Relaxed structures: Hf3ZrC2S2

The Zr and Hf atoms of Hf3ZrC2S2 were arranged in different patterns on the sites that they share. All patterns used one cell of 16 atoms with 8 of these sites, and the atoms and the lattice relaxed.

Hf3ZrC2S2 (P3m1), relaxed in r2SCAN (VASP):
{"group": "P3m1", "cell": {"a": 3.386, "c": 12.05}, "sites": [["C", "1b", "1/3", "2/3", 0.096], ["C", "1b", "1/3", "2/3", 0.6022], ["Hf", "1a", 0, 0, 0.5027], ["Hf", "1c", "2/3", "1/3", 0.0002], ["Hf", "1c", "2/3", "1/3", 0.7009], ["S", "1a", 0, 0, 0.8501], ["S", "1c", "2/3", "1/3", 0.355], ["Zr", "1a", 0, 0, 0.2013]]}

Hf3ZrC2S2 (P3m1), relaxed in PBEsol (VASP):
{"group": "P3m1", "cell": {"a": 3.353, "c": 11.986}, "sites": [["C", "1b", "1/3", "2/3", 0.0968], ["C", "1b", "1/3", "2/3", 0.6019], ["Hf", "1a", 0, 0, 0.5016], ["Hf", "1c", "2/3", "1/3", 0.7017], ["Hf", "1c", "2/3", "1/3", 0.9994], ["S", "1a", 0, 0, 0.8503], ["S", "1c", "2/3", "1/3", 0.3544], ["Zr", "1a", 0, 0, 0.2021]]}

Hf3ZrC2S2 (P-6m2), P-6m2 order with 20% unlike pairs, relaxed in PBEsol (VASP):
{"group": "P-6m2", "cell": {"a": 3.353, "c": 23.972}, "sites": [["C", "2h", "1/3", "2/3", 0.1242], ["C", "2h", "1/3", "2/3", 0.3768], ["Hf", "2g", 0, 0, 0.1744], ["Hf", "2i", "2/3", "1/3", 0.0743], ["Hf", "2i", "2/3", "1/3", 0.4255], ["S", "1a", 0, 0, 0], ["S", "1b", 0, 0, 0.5], ["S", "2i", "2/3", "1/3", 0.248], ["Zr", "2g", 0, 0, 0.3242]]}

Hf3ZrC2S2 (P-3m1), relaxed in PBEsol (VASP):
{"group": "P-3m1", "cell": {"a": 3.353, "c": 23.972}, "sites": [["C", "1a", 0, 0, 0], ["C", "1b", 0, 0, 0.5], ["C", "2c", 0, 0, 0.2526], ["Hf", "2d", "1/3", "2/3", 0.3013], ["Hf", "2d", "1/3", "2/3", 0.4501], ["Hf", "2d", "1/3", "2/3", 0.9498], ["S", "2d", "1/3", "2/3", 0.1238], ["S", "2d", "1/3", "2/3", 0.6242], ["Zr", "2d", "1/3", "2/3", 0.8]]}

Hf3ZrC2S2 (P-6m2), P-6m2 order with 15% unlike pairs, relaxed in r2SCAN (VASP):
{"group": "P-6m2", "cell": {"a": 3.387, "c": 24.09}, "sites": [["C", "2h", "1/3", "2/3", 0.1289], ["C", "2h", "1/3", "2/3", 0.3759], ["Hf", "2g", 0, 0, 0.4252], ["Hf", "2i", "2/3", "1/3", 0.1767], ["Hf", "2i", "2/3", "1/3", 0.3265], ["S", "1e", "2/3", "1/3", 0], ["S", "1f", "2/3", "1/3", 0.5], ["S", "2g", 0, 0, 0.2518], ["Zr", "2g", 0, 0, 0.0759]]}

Hf3ZrC2S2 (P-6m2), P-6m2 order with 15% unlike pairs, relaxed in PBEsol (VASP):
{"group": "P-6m2", "cell": {"a": 3.354, "c": 23.966}, "sites": [["C", "2h", "1/3", "2/3", 0.1283], ["C", "2h", "1/3", "2/3", 0.3758], ["Hf", "2g", 0, 0, 0.4257], ["Hf", "2i", "2/3", "1/3", 0.177], ["Hf", "2i", "2/3", "1/3", 0.3259], ["S", "1e", "2/3", "1/3", 0], ["S", "1f", "2/3", "1/3", 0.5], ["S", "2g", 0, 0, 0.2516], ["Zr", "2g", 0, 0, 0.0754]]}
